Relaxed structures: CrFe2Al

In CrFe2Al, every Cr atom was replaced by Mo or Ta. Each began in the structure of CrFe2Al, and the atoms and the lattice relaxed within its symmetry.

CrFe2Al (Fm-3m), spin-polarized, relaxed in WC (GPAW):
{"group": "Fm-3m", "cell": {"a": 5.621}, "sites": [["Al", "4a", 0, 0, 0], ["Cr", "4b", 0, 0, 0.5], ["Fe", "8c", 0.25, 0.25, 0.25]]}

MoFe2Al (Fm-3m), spin-polarized, not the ground state, relaxed in WC (GPAW):
{"group": "Fm-3m", "cell": {"a": 5.804}, "sites": [["Al", "4a", 0, 0, 0], ["Fe", "8c", 0.25, 0.25, 0.25], ["Mo", "4b", 0, 0, 0.5]]}

TaFe2Al (Fm-3m), held on the lattice of CrFe2Al, spin-polarized, relaxed in PBEsol (VASP):
{"group": "Fm-3m", "cell": {"a": 5.596}, "sites": [["Al", "4a", 0, 0, 0], ["Fe", "8c", 0.25, 0.25, 0.25], ["Ta", "4b", 0, 0, 0.5]]}

TaFe2Al (Fm-3m), held on the lattice of CrFe2Al, spin-polarized, relaxed in WC (GPAW):
{"group": "Fm-3m", "cell": {"a": 5.621}, "sites": [["Al", "4a", 0, 0, 0], ["Fe", "8c", 0.25, 0.25, 0.25], ["Ta", "4b", 0, 0, 0.5]]}
